Relaxed structures: GaAl2As3

The amount of Zn in GaAl2As3 was varied, by putting it in place of one Al atom (site 4 of 4) in cells of 48, 24 and 12 atoms. In each cell the atoms and the lattice relaxed.

Zn substituting for Al (site 4 of 4) in GaAl2As3 (Pm), 6.25% Zn, relaxed in r2SCAN (VASP):
48
Lattice="6.9479 8.0238 0.0078 6.9479 -8.0238 0.0078 -6.9588 0 -9.8242" pbc="T T T"
Ga -0.008 -4.001 -9.806
Al -3.501 -2.016 -9.799
Ga -0.012 0 -9.794
Ga 6.938 0 -9.804
Al -3.501 2.016 -9.799
Ga -0.008 4.001 -9.806
As -0.019 -3.998 -7.355
As -3.474 -1.998 -7.364
As 3.48 -2.005 -7.358
As -3.474 1.998 -7.364
As 3.48 2.005 -7.358
As -0.019 3.998 -7.355
As -0.026 0 -7.349
As 6.947 0 -7.348
Ga 1.17 -6.003 -6.565
Ga 1.151 -1.984 -6.558
Ga 1.151 1.984 -6.558
Ga 1.17 6.003 -6.565
Al 4.604 -4.03 -6.542
Zn -2.345 0 -6.541
Al 4.624 0 -6.536
Al 4.604 4.03 -6.542
As 4.633 -4.016 -4.082
As 1.155 -2.007 -4.091
As 8.104 -2.003 -4.09
As -2.308 0 -4.084
As 4.632 0 -4.077
As 1.155 2.007 -4.091
As 8.104 2.003 -4.09
As 4.633 4.016 -4.082
Al 5.781 -6.034 -3.267
Al 2.312 -4.015 -3.282
Al 5.791 -2.01 -3.269
Al 2.306 0 -3.274
Al 9.278 0 -3.281
Al 5.791 2.01 -3.269
Al 2.312 4.015 -3.282
Al 5.781 6.034 -3.267
As 5.794 -6.011 -0.804
As 9.262 -4.006 -0.818
As 5.781 -2.001 -0.808
As 2.322 0 -0.814
As 9.265 0 -0.814
As 5.781 2.001 -0.808
As 9.262 4.006 -0.818
As 5.794 6.011 -0.804
Al 10.418 -2.005 0.012
Al 10.418 2.005 0.012

Zn substituting for Al (site 4 of 4) in GaAl2As3 (Pm), 6.25% Zn, relaxed in PBEsol (GPAW):
48
Lattice="6.9603 8.0408 0.0062 6.9603 -8.0408 0.0062 -6.969 0 -9.8418" pbc="T T T"
Ga -0.006 -4.009 -9.827
Al -3.503 -2.022 -9.815
Ga -6.967 0 -9.84
Ga -0.009 0 -9.81
Al -3.503 2.022 -9.815
Ga -0.006 4.009 -9.827
As -0.019 -4.006 -7.368
As -3.469 -1.989 -7.374
As 3.489 -2.009 -7.374
As -0.046 0 -7.357
As 6.961 0 -7.363
As -3.469 1.989 -7.374
As 3.489 2.009 -7.374
As -0.019 4.006 -7.368
Ga 1.175 -6.014 -6.577
Al 4.611 -4.04 -6.558
Ga 1.153 -1.984 -6.57
Zn -2.351 0 -6.55
Al 4.634 0 -6.551
Ga 1.153 1.984 -6.57
Al 4.611 4.04 -6.558
Ga 1.175 6.014 -6.577
As 4.642 -4.025 -4.093
As 1.157 -2.011 -4.096
As 8.121 -2.006 -4.096
As -2.311 0 -4.109
As 4.641 0 -4.087
As 1.157 2.011 -4.096
As 8.121 2.006 -4.096
As 4.642 4.025 -4.093
Al 5.79 -6.049 -3.276
Al 2.318 -4.024 -3.288
Al 5.801 -2.015 -3.278
Al 2.311 0 -3.279
Al 9.299 0 -3.288
Al 5.801 2.015 -3.278
Al 2.318 4.024 -3.288
Al 5.79 6.049 -3.276
As 5.802 -6.024 -0.811
As 9.282 -4.015 -0.822
As 5.789 -2.004 -0.814
As 2.332 0 -0.815
As 9.284 0 -0.818
As 5.789 2.004 -0.814
As 9.282 4.015 -0.822
As 5.802 6.024 -0.811
Al 10.438 -2.009 0.009
Al 10.438 2.009 0.009

Zn substituting for Al (site 4 of 4) in GaAl2As3 (Pm), 12.5% Zn, relaxed in r2SCAN (VASP):
24
Lattice="6.9242 -4.0022 0.0007 -6.9242 -4.0022 -0.0007 -0.001 4.0022 -9.8631" pbc="T T T"
Ga 0.002 -4.002 -9.856
Al 3.452 -1.994 -9.849
Ga 0.011 0 -9.83
Al 3.452 1.994 -9.849
As -0.003 -4.002 -7.4
As -3.453 -1.994 -7.413
As 3.471 -2.009 -7.412
As -0.023 0 -7.399
Ga 1.167 -1.988 -6.58
Al 4.593 0 -6.571
Ga 1.167 1.988 -6.58
Zn -2.327 0 -6.536
As -2.302 -4.002 -4.112
As -5.772 -2 -4.121
As 1.152 -2.002 -4.12
As -2.301 0 -4.109
Al 2.324 -4.002 -3.3
Al -1.16 -1.988 -3.282
Al 5.764 -2.015 -3.281
Al 2.308 0 -3.296
As -1.153 -5.996 -0.82
As -4.612 -4.002 -0.835
As 2.305 -4.002 -0.847
As -1.153 -2.008 -0.82

Zn substituting for Al (site 4 of 4) in GaAl2As3 (Pm), 12.5% Zn, relaxed in PBEsol (GPAW):
24
Lattice="6.9356 -4.0084 0.0005 -6.9356 -4.0084 -0.0005 -0.0007 4.0084 -9.8835" pbc="T T T"
Ga 0 -4.008 -9.875
Al 3.458 -1.997 -9.866
Al 3.458 1.997 -9.866
Ga 0.011 0 -9.849
As -0.005 -4.008 -7.413
As -3.448 -1.983 -7.424
As 3.488 -2.025 -7.423
As -0.041 0 -7.407
Ga 1.172 -1.986 -6.596
Al 4.597 0 -6.589
Ga 1.172 1.986 -6.596
Zn -2.331 0 -6.548
As -2.305 -4.008 -4.124
As -5.781 -2.002 -4.128
As 1.155 -2.006 -4.128
As -2.305 0 -4.132
Al 2.331 -4.008 -3.304
Al -1.163 -1.989 -3.289
Al 5.772 -2.019 -3.289
Al 2.312 0 -3.301
As -1.158 -6.005 -0.826
As -4.617 -4.008 -0.837
As 2.312 -4.008 -0.847
As -1.158 -2.012 -0.826

Zn substituting for Al (site 4 of 4) in GaAl2As3 (Pm), 25% Zn, relaxed in r2SCAN (VASP):
12
Lattice="0 -3.9841 0 6.9334 0 -0.0065 -0.0092 0 9.8718" pbc="T T T"
Al 3.46 -1.992 0.004
Ga 0.016 0 0.02
As 3.47 -1.992 2.444
As 6.916 0 2.458
Ga 1.168 -1.992 3.278
Zn 4.621 0 3.332
As 1.139 -1.992 5.743
As 4.615 0 5.763
Al 5.762 -1.992 6.58
Al 2.314 0 6.559
As 2.298 0 9.022
As 5.772 -1.992 9.054

Zn substituting for Al (site 4 of 4) in GaAl2As3 (Pm), 25% Zn, relaxed in PBEsol (GPAW):
12
Lattice="0 -3.9902 0 6.9391 0 -0.0097 -0.0138 0 9.883" pbc="T T T"
Al 3.468 -1.995 0.01
Ga 0.017 0 0.023
As 3.489 -1.995 2.457
As 6.9 0 2.465
Ga 1.17 -1.995 3.277
Zn 4.613 0 3.327
As 1.138 -1.995 5.749
As 4.616 0 5.75
Al 5.762 -1.995 6.582
Al 2.315 0 6.569
As 2.302 0 9.035
As 5.77 -1.995 9.055
